Tetragonal CoRhNiAl3 from first principles

This crystal was built from IrRhNiAl3 (P4mm; itself made from NiAl by substitution) by replacing Ir by Co.

VASP relaxed the cell in PBEsol, with PBE PAW potentials (Al, Co, Ni, Rh_pv), a 450 eV cutoff, Gaussian smearing of 0.1 eV. That geometry also served for r2SCAN (VASP). A copy was also relaxed with the machine-learned potential PET-OMat-S.

Computing times, on virtual CPUs of a shared server
Method | k-points | One run
PBEsol (VASP) | 12×12×4 | 5 min on 1 CPU
r2SCAN (VASP) | 12×12×4 | 7.8 min on 2 CPUs
PET-OMat-S | n/a | under 1 s on 1 CPU
One run is the wall time to compute the 6-atom cell from scratch, at fixed geometry with those k-points, plus any analysis of its bands, orbitals and charges, which differs between methods.

The plasma energy is the unscreened one, from the bands' slopes on the Fermi surface, which was sampled on a fine grid of its own, and not on the k-mesh. It is not the plasmon's energy, which is shifted by transitions between bands. Among metals that have been measured, Drude fits to optical data mostly come within 10% of such values for simple and noble metals. They are up to about 40% lower for transition metals and their compounds, and lower still for strongly correlated ones. The mean over directions is a root mean square. Bulk CoRhNiAl3 was computed with parallel spins. At its relaxed geometry under PBEsol, the lower of two antiparallel starts ends within 15 meV per magnetic atom, so the true order is left open.

The crystal is tetragonal (P4mm). Its primitive cell in extended XYZ format, in Å:
6
Lattice="2.9089 0 0 0 2.9089 0 0 0 8.5687" pbc="T T T"
Al 1.454 1.454 7.056
Al 1.454 1.454 4.265
Al 1.454 1.454 1.533
Ni 0 0 5.67
Rh 0 0 8.563
Co 0 0 2.904

Property | Method and value
Formation energy (eV/atom) | PBEsol gives −0.782, PET-OMat-S gives −0.764
Spin moment per atom (μB) | PBEsol gives 0.07, r2SCAN gives 0.13
Volume per atom (Å³) | PBEsol gives 12.08, PET-OMat-S gives 12.43
Drude plasma energy (mean over directions), in eV | PBEsol gives 4.62

It has no band gap in PBEsol, and the states at the Fermi level are mainly Co d and Ni d.

At 0 K, PET-OMat-S finds no imaginary vibration in a supercell of 24 atoms.